Relaxed structures: NaCrSe2

In NaCrSe2, one Na atom in 7 was replaced by Mg, Ca or Cd. All runs used one cell of 28 atoms, in which the atoms and the lattice relaxed.

Mg substituting for Na in NaCrSe2 (R-3m), 1 in 7, spin-polarized, relaxed in r2SCAN (VASP):
{"group": "R-3", "cell": {"a": 9.998, "c": 19.783}, "sites": [["Cr", "3b", 0, 0, 0.5], ["Cr", "18f", 0.048, 0.8105, 0.1667], ["Mg", "3a", 0, 0, 0], ["Na", "18f", 0.0452, 0.8093, 0.666], ["Se", "6c", 0, 0, 0.2355], ["Se", "18f", 0.0479, 0.8086, 0.4321], ["Se", "18f", 0.048, 0.8164, 0.9055]]}

Mg substituting for Na in NaCrSe2 (R-3m), 1 in 7, spin-polarized, relaxed in LDA (Quantum ESPRESSO):
{"group": "R-3", "cell": {"a": 9.747, "c": 19.473}, "sites": [["Cr", "3a", 0, 0, 0], ["Cr", "18f", 0.0475, 0.2378, 0.6675], ["Mg", "3b", 0, 0, 0.5], ["Na", "18f", 0.0452, 0.2353, 0.166], ["Se", "6c", 0, 0, 0.2649], ["Se", "18f", 0.0469, 0.2312, 0.4035], ["Se", "18f", 0.0473, 0.2393, 0.9329]]}

Ca substituting for Na in NaCrSe2 (R-3m), 1 in 7, spin-polarized, relaxed in r2SCAN (VASP):
{"group": "R-3", "cell": {"a": 10.037, "c": 20.061}, "sites": [["Ca", "3b", 0, 0, 0.5], ["Cr", "3a", 0, 0, 0], ["Cr", "18f", 0.0497, 0.2385, 0.6663], ["Na", "18f", 0.0416, 0.2312, 0.1666], ["Se", "6c", 0, 0, 0.2662], ["Se", "18f", 0.0467, 0.2381, 0.9323], ["Se", "18f", 0.0488, 0.2391, 0.4031]]}

Ca substituting for Na in NaCrSe2 (R-3m), 1 in 7, spin-polarized, relaxed in LDA (Quantum ESPRESSO):
{"group": "R-3", "cell": {"a": 9.758, "c": 19.634}, "sites": [["Ca", "3a", 0, 0, 0], ["Cr", "3b", 0, 0, 0.5], ["Cr", "18f", 0.0487, 0.8106, 0.166], ["Na", "18f", 0.0431, 0.8116, 0.6667], ["Se", "6c", 0, 0, 0.2329], ["Se", "18f", 0.0478, 0.809, 0.433], ["Se", "18f", 0.048, 0.8086, 0.902]]}

Cd substituting for Na in NaCrSe2 (R-3m), 1 in 7, spin-polarized, relaxed in r2SCAN (VASP):
{"group": "R-3", "cell": {"a": 9.993, "c": 20.046}, "sites": [["Cd", "3b", 0, 0, 0.5], ["Cr", "3a", 0, 0, 0], ["Cr", "18f", 0.0489, 0.2379, 0.6666], ["Na", "18f", 0.0459, 0.237, 0.1665], ["Se", "6c", 0, 0, 0.2653], ["Se", "18f", 0.0474, 0.2384, 0.9324], ["Se", "18f", 0.0494, 0.2365, 0.4032]]}

Cd substituting for Na in NaCrSe2 (R-3m), 1 in 7, spin-polarized, relaxed in LDA (Quantum ESPRESSO):
{"group": "R-3", "cell": {"a": 9.728, "c": 19.81}, "sites": [["Cd", "3b", 0, 0, 0.5], ["Cr", "3a", 0, 0, 0], ["Cr", "18f", 0.0488, 0.238, 0.6679], ["Na", "18f", 0.0467, 0.2387, 0.1659], ["Se", "6c", 0, 0, 0.2648], ["Se", "18f", 0.0458, 0.238, 0.9332], ["Se", "18f", 0.0487, 0.2342, 0.4007]]}
